Relaxed structures: TaN

The amount of H in TaN was varied, by putting it in place of one N atom in cells of 36, 16 and 8 atoms. In each cell the atoms and the lattice relaxed.

TaN (P-6m2), relaxed in HSE12:
{"group": "P-6m2", "cell": {"a": 2.924, "c": 2.872}, "sites": [["N", "1f", "2/3", "1/3", 0.5], ["Ta", "1a", 0, 0, 0]]}

H substituting for N in TaN (P-6m2), 5.56% H, relaxed in r2SCAN:
{"group": "R3m", "cell": {"a": 8.817, "c": 17.306}, "sites": [["H", "3a", 0, 0, 0.028], ["N", "3a", 0, 0, 0.1945], ["N", "3a", 0, 0, 0.361], ["N", "3a", 0, 0, 0.5275], ["N", "3a", 0, 0, 0.6946], ["N", "3a", 0, 0, 0.8613], ["N", "18c", 0.001, 0.334, 0.1944], ["N", "18c", 0.0016, 0.3334, 0.3611], ["Ta", "9b", 0.2208, 0.4416, 0.6114], ["Ta", "9b", 0.2211, 0.4422, 0.7774], ["Ta", "9b", 0.2216, 0.4432, 0.111], ["Ta", "9b", 0.2219, 0.4439, 0.9443], ["Ta", "9b", 0.2221, 0.4442, 0.4447], ["Ta", "9b", 0.2221, 0.4442, 0.2779]]}

H substituting for N in TaN (P-6m2), 5.56% H, relaxed in PBEsol:
{"group": "R3m", "cell": {"a": 8.778, "c": 17.222}, "sites": [["H", "3a", 0, 0, 0.6946], ["N", "3a", 0, 0, 0.0277], ["N", "3a", 0, 0, 0.1941], ["N", "3a", 0, 0, 0.3613], ["N", "3a", 0, 0, 0.5281], ["N", "3a", 0, 0, 0.8611], ["N", "18c", 0, 0.3349, 0.6945], ["N", "18c", 0.0009, 0.3338, 0.8611], ["Ta", "9b", 0.221, 0.4421, 0.2781], ["Ta", "9b", 0.2213, 0.4427, 0.444], ["Ta", "9b", 0.2217, 0.4433, 0.7777], ["Ta", "9b", 0.2219, 0.4439, 0.6109], ["Ta", "9b", 0.2221, 0.4442, 0.1113], ["Ta", "9b", 0.2221, 0.4442, 0.9446]]}

H substituting for N in TaN (P-6m2), 5.56% H, relaxed in r2SCAN+SOC:
{"group": "R3m", "cell": {"a": 8.811, "c": 17.307}, "sites": [["H", "3a", 0, 0, 0.6947], ["N", "3a", 0, 0, 0.0277], ["N", "3a", 0, 0, 0.1942], ["N", "3a", 0, 0, 0.3612], ["N", "3a", 0, 0, 0.5277], ["N", "3a", 0, 0, 0.8614], ["N", "18c", 0.0008, 0.3338, 0.8611], ["N", "18c", 0.0014, 0.3336, 0.0278], ["Ta", "9b", 0.221, 0.4419, 0.2779], ["Ta", "9b", 0.2212, 0.4424, 0.4442], ["Ta", "9b", 0.2217, 0.4433, 0.7776], ["Ta", "9b", 0.2219, 0.4439, 0.611], ["Ta", "9b", 0.2221, 0.4442, 0.9446], ["Ta", "9b", 0.2221, 0.4443, 0.1112]]}

H substituting for N in TaN (P-6m2), 5.56% H, relaxed in HSE06:
{"group": "R3m", "cell": {"a": 8.794, "c": 17.245}, "sites": [["H", "3a", 0, 0, 0.0279], ["N", "3a", 0, 0, 0.1943], ["N", "3a", 0, 0, 0.361], ["N", "3a", 0, 0, 0.5274], ["N", "3a", 0, 0, 0.6946], ["N", "3a", 0, 0, 0.8615], ["N", "18c", 0.0011, 0.3341, 0.1944], ["N", "18c", 0.002, 0.3336, 0.3611], ["Ta", "9b", 0.2206, 0.4411, 0.6115], ["Ta", "9b", 0.2208, 0.4417, 0.7774], ["Ta", "9b", 0.2216, 0.4431, 0.1109], ["Ta", "9b", 0.2219, 0.4438, 0.9443], ["Ta", "9b", 0.2221, 0.4441, 0.2779], ["Ta", "9b", 0.2221, 0.4442, 0.4447]]}

H substituting for N in TaN (P-6m2), 5.56% H, relaxed in HSE12:
{"group": "R3m", "cell": {"a": 8.785, "c": 17.226}, "sites": [["H", "3a", 0, 0, 0.0279], ["N", "3a", 0, 0, 0.1943], ["N", "3a", 0, 0, 0.3609], ["N", "3a", 0, 0, 0.5274], ["N", "3a", 0, 0, 0.6946], ["N", "3a", 0, 0, 0.8616], ["N", "18c", 0.0012, 0.3342, 0.1944], ["N", "18c", 0.0021, 0.3337, 0.3611], ["Ta", "9b", 0.2205, 0.441, 0.6115], ["Ta", "9b", 0.2207, 0.4415, 0.7774], ["Ta", "9b", 0.2215, 0.4431, 0.1109], ["Ta", "9b", 0.2219, 0.4438, 0.9443], ["Ta", "9b", 0.222, 0.4441, 0.2779], ["Ta", "9b", 0.2221, 0.4442, 0.4447]]}

H substituting for N in TaN (P-6m2), 12.5% H, relaxed in r2SCAN:
{"group": "P-6m2", "cell": {"a": 5.854, "c": 5.825}, "sites": [["H", "1b", 0, 0, 0.5], ["N", "1a", 0, 0, 0], ["N", "3j", 0.5004, 0.0009, 0], ["N", "3k", 0.5009, 0.0019, 0.5], ["Ta", "2h", "1/3", "2/3", 0.2518], ["Ta", "6n", 0.3348, 0.1674, 0.2477]]}

H substituting for N in TaN (P-6m2), 12.5% H, relaxed in PBEsol:
{"group": "P-6m2", "cell": {"a": 5.832, "c": 5.788}, "sites": [["H", "1b", 0, 0, 0.5], ["N", "1a", 0, 0, 0], ["N", "3j", 0.5003, 0.0007, 0], ["N", "3k", 0.5008, 0.0017, 0.5], ["Ta", "2h", "1/3", "2/3", 0.2515], ["Ta", "6n", 0.3348, 0.1674, 0.2479]]}

H substituting for N in TaN (P-6m2), 12.5% H, relaxed in r2SCAN+SOC:
{"group": "P-6m2", "cell": {"a": 5.852, "c": 5.822}, "sites": [["H", "1b", 0, 0, 0.5], ["N", "1a", 0, 0, 0], ["N", "3j", 0.5005, 0.0011, 0], ["N", "3k", 0.501, 0.002, 0.5], ["Ta", "2h", "1/3", "2/3", 0.2517], ["Ta", "6n", 0.3347, 0.1673, 0.2478]]}

H substituting for N in TaN (P-6m2), 12.5% H, relaxed in HSE06:
{"group": "P-6m2", "cell": {"a": 5.839, "c": 5.807}, "sites": [["H", "1b", 0, 0, 0.5], ["N", "1a", 0, 0, 0], ["N", "3j", 0.5008, 0.0016, 0], ["N", "3k", 0.5013, 0.0025, 0.5], ["Ta", "2h", "1/3", "2/3", 0.2517], ["Ta", "6n", 0.335, 0.1675, 0.2476]]}

H substituting for N in TaN (P-6m2), 12.5% H, relaxed in HSE12:
{"group": "P-6m2", "cell": {"a": 5.832, "c": 5.803}, "sites": [["H", "1b", 0, 0, 0.5], ["N", "1a", 0, 0, 0], ["N", "3j", 0.5009, 0.0018, 0], ["N", "3k", 0.5014, 0.0027, 0.5], ["Ta", "2h", "1/3", "2/3", 0.2517], ["Ta", "6n", 0.3349, 0.1675, 0.2475]]}

H substituting for N in TaN (P-6m2), 25% H, relaxed in r2SCAN (doubtful: the cells may differ in a second way, such as a distortion that only some of them made, so their differences needn't come from the stated change):
8
Lattice="-1.4515 -2.5141 2.8964 1.4515 2.5141 2.8964 -4.4605 2.5753 -2.8964" pbc="T T T"
N -2.949 1.683 -1.448
Ta -2.938 0.02 0.021
Ta -4.42 2.552 0
N -1.428 -0.852 1.448
N -2.932 1.712 1.448
H -0.242 1.816 1.448
Ta -2.938 0.02 2.876
Ta -4.42 2.552 2.896

H substituting for N in TaN (P-6m2), 25% H, relaxed in PBEsol (doubtful: the cells may differ in a second way, such as a distortion that only some of them made, so their differences needn't come from the stated change):
8
Lattice="-1.4466 -2.5056 2.8829 1.4466 2.5056 2.8829 -4.4305 2.558 -2.8829" pbc="T T T"
N -2.932 1.675 -1.441
Ta -2.923 0.017 0.021
Ta -4.396 2.538 0
N -1.425 -0.848 1.441
N -2.916 1.702 1.441
H -0.211 1.792 1.441
Ta -2.923 0.017 2.861
Ta -4.396 2.538 2.883

H substituting for N in TaN (P-6m2), 25% H, relaxed in r2SCAN+SOC (doubtful: the cells may differ in a second way, such as a distortion that only some of them made, so their differences needn't come from the stated change):
8
Lattice="-1.4514 -2.5139 2.8957 1.4514 2.5139 2.8957 -4.4564 2.5729 -2.8957" pbc="T T T"
N -2.947 1.683 -1.448
Ta -2.937 0.02 0.021
Ta -4.417 2.55 0
N -1.427 -0.852 1.448
N -2.931 1.711 1.448
H -0.235 1.812 1.448
Ta -2.937 0.02 2.875
Ta -4.417 2.55 2.896

H substituting for N in TaN (P-6m2), 25% H, relaxed in HSE06 (doubtful: the cells may differ in a second way, such as a distortion that only some of them made, so their differences needn't come from the stated change):
8
Lattice="-1.4487 -2.5093 2.8844 1.4487 2.5093 2.8844 -4.4534 2.5712 -2.8844" pbc="T T T"
N -2.945 1.68 -1.442
Ta -2.936 0.022 0.021
Ta -4.411 2.547 0
N -1.424 -0.851 1.442
N -2.927 1.711 1.442
H -0.241 1.812 1.442
Ta -2.936 0.022 2.863
Ta -4.411 2.547 2.884

H substituting for N in TaN (P-6m2), 25% H, relaxed in HSE12 (doubtful: the cells may differ in a second way, such as a distortion that only some of them made, so their differences needn't come from the stated change):
8
Lattice="-1.4475 -2.5071 2.8799 1.4475 2.5071 2.8799 -4.4515 2.5701 -2.8799" pbc="T T T"
N -2.944 1.678 -1.44
Ta -2.935 0.023 0.021
Ta -4.408 2.545 0
N -1.422 -0.85 1.44
N -2.925 1.711 1.44
H -0.244 1.812 1.44
Ta -2.935 0.023 2.859
Ta -4.408 2.545 2.88
